Relaxed structures: ZrNb3V8

One point defect at a time was put into ZrNb3V8: Nb-on-V antisite (site 1 of 4); Nb vacancy (next to 3 Nb, 12 V and 1 Zr); Nb vacancy (next to 4 Nb and 12 V). The perfect cell has 36 atoms. Its lattice was held, and the atoms relaxed.

ZrNb3V8 (P3m1), relaxed in r2SCAN:
{"group": "P3m1", "cell": {"a": 5.121, "c": 8.132}, "sites": [["Nb", "1a", 0, 0, 0.3798], ["Nb", "1c", "2/3", "1/3", 0.4997], ["Nb", "1c", "2/3", "1/3", 0.8717], ["V", "1b", "1/3", "2/3", 0.438], ["V", "1b", "1/3", "2/3", 0.9368], ["V", "3d", 0.1644, 0.3289, 0.6826], ["V", "3d", 0.5029, 0.0059, 0.1919], ["Zr", "1a", 0, 0, 0.0001]]}

ZrNb3V8 (P3m1), relaxed in PBEsol:
{"group": "P3m1", "cell": {"a": 5.066, "c": 8.1}, "sites": [["Nb", "1a", 0, 0, 0.6206], ["Nb", "1c", "2/3", "1/3", 0.1283], ["Nb", "1c", "2/3", "1/3", 0.5001], ["V", "1b", "1/3", "2/3", 0.0633], ["V", "1b", "1/3", "2/3", 0.562], ["V", "3d", 0.1644, 0.3288, 0.317], ["V", "3d", 0.503, 0.0059, 0.8083], ["Zr", "1a", 0, 0, 0.0001]]}

ZrNb3V8 (P3m1), relaxed in r2SCAN+D3(BJ):
{"group": "P3m1", "cell": {"a": 5.089, "c": 8.082}, "sites": [["Nb", "1a", 0, 0, 0.6205], ["Nb", "1b", "1/3", "2/3", 0.1281], ["Nb", "1b", "1/3", "2/3", 0.5002], ["V", "1c", "2/3", "1/3", 0.0631], ["V", "1c", "2/3", "1/3", 0.5621], ["V", "3d", 0.0061, 0.503, 0.8083], ["V", "3d", 0.3287, 0.1644, 0.3172], ["Zr", "1a", 0, 0, 0]]}

A neutral Nb-on-V antisite (site 1 of 4) in ZrNb3V8 (P3m1), 36-atom cell, relaxed in r2SCAN:
{"group": "P31m", "cell": {"a": 8.87, "c": 8.132}, "sites": [["Nb", "1a", 0, 0, 0.4354], ["Nb", "3c", 0, 0.3364, 0.3791], ["Nb", "3c", 0, 0.6641, 0.5006], ["Nb", "3c", 0, 0.6663, 0.8723], ["V", "1a", 0, 0, 0.9365], ["V", "2b", "1/3", "2/3", 0.4386], ["V", "2b", "1/3", "2/3", 0.9371], ["V", "3c", 0, 0.1719, 0.688], ["V", "3c", 0, 0.826, 0.1844], ["V", "6d", 0.1645, 0.6667, 0.1917], ["V", "6d", 0.1645, 0.4982, 0.6836], ["Zr", "3c", 0, 0.3345, 0.0002]]}

A neutral Nb-on-V antisite (site 1 of 4) in ZrNb3V8 (P3m1), 36-atom cell, relaxed in PBEsol:
{"group": "P31m", "cell": {"a": 8.774, "c": 8.1}, "sites": [["Nb", "1a", 0, 0, 0.5641], ["Nb", "3c", 0, 0.3339, 0.1278], ["Nb", "3c", 0, 0.3361, 0.4993], ["Nb", "3c", 0, 0.6635, 0.6212], ["V", "1a", 0, 0, 0.0635], ["V", "2b", "1/3", "2/3", 0.0631], ["V", "2b", "1/3", "2/3", 0.5615], ["V", "3c", 0, 0.1739, 0.8154], ["V", "3c", 0, 0.828, 0.3117], ["V", "6d", 0.1644, 0.4977, 0.8086], ["V", "6d", 0.1647, 0.6665, 0.3161], ["Zr", "3c", 0, 0.6654, 0.9999]]}

A neutral Nb-on-V antisite (site 1 of 4) in ZrNb3V8 (P3m1), 36-atom cell, relaxed in r2SCAN+D3(BJ):
{"group": "P31m", "cell": {"a": 8.815, "c": 8.082}, "sites": [["Nb", "1a", 0, 0, 0.4354], ["Nb", "3c", 0, 0.3364, 0.3789], ["Nb", "3c", 0, 0.6641, 0.5006], ["Nb", "3c", 0, 0.6662, 0.8724], ["V", "1a", 0, 0, 0.9365], ["V", "2b", "1/3", "2/3", 0.4386], ["V", "2b", "1/3", "2/3", 0.9371], ["V", "3c", 0, 0.1719, 0.6882], ["V", "3c", 0, 0.826, 0.1843], ["V", "6d", 0.1644, 0.6667, 0.1916], ["V", "6d", 0.1645, 0.4981, 0.6837], ["Zr", "3c", 0, 0.3346, 0.0002]]}

A neutral Nb vacancy (next to 3 Nb, 12 V and 1 Zr) in ZrNb3V8 (P3m1), 36-atom cell, relaxed in r2SCAN:
{"group": "P31m", "cell": {"a": 8.87, "c": 8.132}, "sites": [["Nb", "2b", "1/3", "2/3", 0.3771], ["Nb", "3c", 0, 0.3315, 0.8715], ["Nb", "3c", 0, 0.3351, 0.5004], ["V", "3c", 0, 0.4886, 0.1878], ["V", "3c", 0, 0.6606, 0.4373], ["V", "3c", 0, 0.6656, 0.9367], ["V", "3c", 0, 0.8374, 0.6945], ["V", "6d", 0.1677, 0.6671, 0.6787], ["V", "6d", 0.1699, 0.8259, 0.1926], ["Zr", "1a", 0, 0, 0.0124], ["Zr", "2b", "1/3", "2/3", 0.9952]]}

A neutral Nb vacancy (next to 3 Nb, 12 V and 1 Zr) in ZrNb3V8 (P3m1), 36-atom cell, relaxed in PBEsol:
{"group": "P31m", "cell": {"a": 8.774, "c": 8.1}, "sites": [["Nb", "2b", "1/3", "2/3", 0.6217], ["Nb", "3c", 0, 0.6642, 0.4994], ["Nb", "3c", 0, 0.6677, 0.1288], ["V", "3c", 0, 0.1624, 0.3103], ["V", "3c", 0, 0.3337, 0.0633], ["V", "3c", 0, 0.3354, 0.5628], ["V", "3c", 0, 0.5087, 0.811], ["V", "6d", 0.1675, 0.5015, 0.3193], ["V", "6d", 0.1696, 0.8297, 0.8077], ["Zr", "1a", 0, 0, 0.9922], ["Zr", "2b", "1/3", "2/3", 0.0026]]}

A neutral Nb vacancy (next to 3 Nb, 12 V and 1 Zr) in ZrNb3V8 (P3m1), 36-atom cell, relaxed in r2SCAN+D3(BJ):
{"group": "P31m", "cell": {"a": 8.815, "c": 8.082}, "sites": [["Nb", "2b", "1/3", "2/3", 0.3773], ["Nb", "3c", 0, 0.3316, 0.8716], ["Nb", "3c", 0, 0.3345, 0.5003], ["V", "3c", 0, 0.4894, 0.1881], ["V", "3c", 0, 0.6626, 0.4371], ["V", "3c", 0, 0.6659, 0.9368], ["V", "3c", 0, 0.838, 0.6924], ["V", "6d", 0.1676, 0.6667, 0.6793], ["V", "6d", 0.1699, 0.8276, 0.1928], ["Zr", "1a", 0, 0, 0.0123], ["Zr", "2b", "1/3", "2/3", 0.9959]]}

A neutral Nb vacancy (next to 4 Nb and 12 V) in ZrNb3V8 (P3m1), 36-atom cell, relaxed in r2SCAN:
{"group": "P31m", "cell": {"a": 8.87, "c": 8.132}, "sites": [["Nb", "1a", 0, 0, 0.8735], ["Nb", "2b", "1/3", "2/3", 0.5004], ["Nb", "2b", "1/3", "2/3", 0.8747], ["Nb", "3c", 0, 0.6637, 0.3778], ["V", "3c", 0, 0.1625, 0.1805], ["V", "3c", 0, 0.3368, 0.9365], ["V", "3c", 0, 0.3382, 0.4388], ["V", "3c", 0, 0.511, 0.6833], ["V", "6d", 0.1682, 0.5013, 0.1958], ["V", "6d", 0.1685, 0.342, 0.683], ["Zr", "3c", 0, 0.6679, 0.0006]]}

A neutral Nb vacancy (next to 4 Nb and 12 V) in ZrNb3V8 (P3m1), 36-atom cell, relaxed in PBEsol:
{"group": "P31m", "cell": {"a": 8.774, "c": 8.1}, "sites": [["Nb", "1a", 0, 0, 0.1265], ["Nb", "2b", "1/3", "2/3", 0.1268], ["Nb", "2b", "1/3", "2/3", 0.4998], ["Nb", "3c", 0, 0.3366, 0.6222], ["V", "3c", 0, 0.4915, 0.316], ["V", "3c", 0, 0.6643, 0.0638], ["V", "3c", 0, 0.6647, 0.561], ["V", "3c", 0, 0.8376, 0.8153], ["V", "6d", 0.1682, 0.6661, 0.8056], ["V", "6d", 0.1684, 0.8305, 0.3173], ["Zr", "3c", 0, 0.3323, 0.9995]]}

A neutral Nb vacancy (next to 4 Nb and 12 V) in ZrNb3V8 (P3m1), 36-atom cell, relaxed in r2SCAN+D3(BJ):
{"group": "P31m", "cell": {"a": 8.815, "c": 8.082}, "sites": [["Nb", "1a", 0, 0, 0.8728], ["Nb", "2b", "1/3", "2/3", 0.5005], ["Nb", "2b", "1/3", "2/3", 0.8744], ["Nb", "3c", 0, 0.6645, 0.3779], ["V", "3c", 0, 0.1621, 0.1826], ["V", "3c", 0, 0.3367, 0.9363], ["V", "3c", 0, 0.3371, 0.4389], ["V", "3c", 0, 0.5103, 0.6837], ["V", "6d", 0.168, 0.3398, 0.6824], ["V", "6d", 0.1683, 0.5016, 0.1954], ["Zr", "3c", 0, 0.6681, 0.0006]]}
